Crystal record: CaAg2Se4 (I41/a)

CaAg2Se4 was modelled from CaAg2O4 (I41/a) by replacing O by Se.

Structure relaxed by r2SCAN in our DFT code. Relaxed separately: PBEsol (our DFT code), r2SCAN+D3(BJ) (our DFT code) and BEEF-vdW (VASP).

Computing times, on virtual CPUs of a shared AMD EPYC server
Method | k-points | One run
r2SCAN (our DFT code) | 6×6×6 | 2 min on 2 CPUs
r2SCAN (VASP) | 6×6×6 | not given
PBEsol (our DFT code) | 6×6×6 | 1.8 min on 1 CPU
BEEF-vdW (VASP) | 6×6×6 | not given
r2SCAN+D3(BJ) (our DFT code) | 6×6×6 | 58 s on 2 CPUs
One run is the wall time to compute the 14-atom cell from scratch, at fixed geometry with those k-points, plus any analysis of its bands, orbitals and charges, which differs between methods.

BEEF-vdW is a GGA with nonlocal correlation for dispersion forces, fitted with surface chemistry in mind. The density of states is a broadened average over interpolated bands, and can be 20% or more from the value at the Fermi level itself.

Tetragonal, I41/a (No. 88, origin choice 1), with a = 7.476 Å, c = 12.336 Å
Se 16f (0.300, 0.343, 0.1955)
Ca 4b (0, 0, 1/2)
Ag 8c (0, 1/4, 0.1250)

Property | Method and value
Formation energy (eV/atom) | r2SCAN gives −0.595, PBEsol gives −0.496, r2SCAN+D3(BJ) gives −0.595, BEEF-vdW gives −0.492
Volume per atom (Å³) | r2SCAN gives 24.63, PBEsol gives 23.93, r2SCAN+D3(BJ) gives 23.91, BEEF-vdW gives 26.69
Bulk modulus (GPa) | PBEsol gives 43
Density of states within 0.4 eV of E_F (states/eV per atom) | r2SCAN gives 0.28, PBEsol gives 0.31, r2SCAN+D3(BJ) gives 0.29, BEEF-vdW gives 0.42
Shear modulus (GPa) | PBEsol gives 9
Debye temperature from elasticity (K) | PBEsol gives 146
Highest phonon at Γ (cm⁻¹) | PBEsol gives 248

It has no band gap in r2SCAN, and the states at the Fermi level are mainly Se p. The machine-learned potential SevenNet-l3i5 has no result, as it relaxes the crystal to another structure.

At 0 K, PBEsol finds no imaginary vibration at the zone centre.